Relaxed structures: ScGe

In ScGe, every Ge atom was replaced by Sn or Pb. Each began in the structure of ScGe, and the atoms and the lattice relaxed within its symmetry.

ScSn (Cmcm), relaxed in LDA (GPAW):
{"group": "Cmcm", "cell": {"a": 4.156, "b": 10.573, "c": 4.041}, "sites": [["Sc", "4c", 0, 0.1292, 0.75], ["Sn", "4c", 0, 0.4003, 0.75]]}

ScSn (Cmcm), relaxed in LAK (VASP):
{"group": "Cmcm", "cell": {"a": 4.312, "b": 10.925, "c": 4.183}, "sites": [["Sc", "4c", 0, 0.1272, 0.75], ["Sn", "4c", 0, 0.3997, 0.75]]}

ScPb (Cmcm), relaxed in LAK (VASP):
{"group": "Cmcm", "cell": {"a": 4.334, "b": 11.308, "c": 4.34}, "sites": [["Pb", "4c", 0, 0.3896, 0.25], ["Sc", "4c", 0, 0.1199, 0.25]]}
